Relaxed structures: Nb2RuCo3

In Nb2RuCo3, every Nb atom was replaced by Mo, Ta or W. Each began in the structure of Nb2RuCo3, and the atoms and the lattice relaxed within its symmetry.

Mo2RuCo3 (R-3m), spin-polarized, unstable to distortion according to a learned potential, relaxed in PBEsol (VASP):
{"group": "R-3m", "cell": {"a": 4.655, "c": 11.882}, "sites": [["Co", "9d", 0, 0.5, 0.5], ["Mo", "6c", 0, 0, 0.3796], ["Ru", "3a", 0, 0, 0]]}

Ta2RuCo3 (R-3m), unstable to distortion according to a learned potential, relaxed in r2SCAN (VASP):
{"group": "R-3m", "cell": {"a": 4.764, "c": 12.024}, "sites": [["Co", "9d", 0, 0.5, 0.5], ["Ru", "3a", 0, 0, 0], ["Ta", "6c", 0, 0, 0.3787]]}

Ta2RuCo3 (R-3m), unstable to distortion according to a learned potential, relaxed in PBEsol (VASP):
{"group": "R-3m", "cell": {"a": 4.739, "c": 11.971}, "sites": [["Co", "9d", 0, 0.5, 0.5], ["Ru", "3a", 0, 0, 0], ["Ta", "6c", 0, 0, 0.3782]]}

W2RuCo3 (R-3m), spin-polarized, unstable to distortion according to a learned potential, relaxed in PBEsol (VASP):
{"group": "R-3m", "cell": {"a": 4.657, "c": 11.865}, "sites": [["Co", "9d", 0, 0.5, 0.5], ["Ru", "3a", 0, 0, 0], ["W", "6c", 0, 0, 0.3821]]}

W2RuCo3 (R-3m), held on the lattice of Nb2RuCo3, spin-polarized, relaxed in r2SCAN (VASP):
{"group": "R-3m", "cell": {"a": 4.768, "c": 12.036}, "sites": [["Co", "9d", 0, 0.5, 0.5], ["Ru", "3a", 0, 0, 0], ["W", "6c", 0, 0, 0.3815]]}

W2RuCo3 (R-3m), held on the lattice of Nb2RuCo3, spin-polarized, relaxed in PBEsol (VASP):
{"group": "R-3m", "cell": {"a": 4.74, "c": 11.976}, "sites": [["Co", "9d", 0, 0.5, 0.5], ["Ru", "3a", 0, 0, 0], ["W", "6c", 0, 0, 0.3803]]}
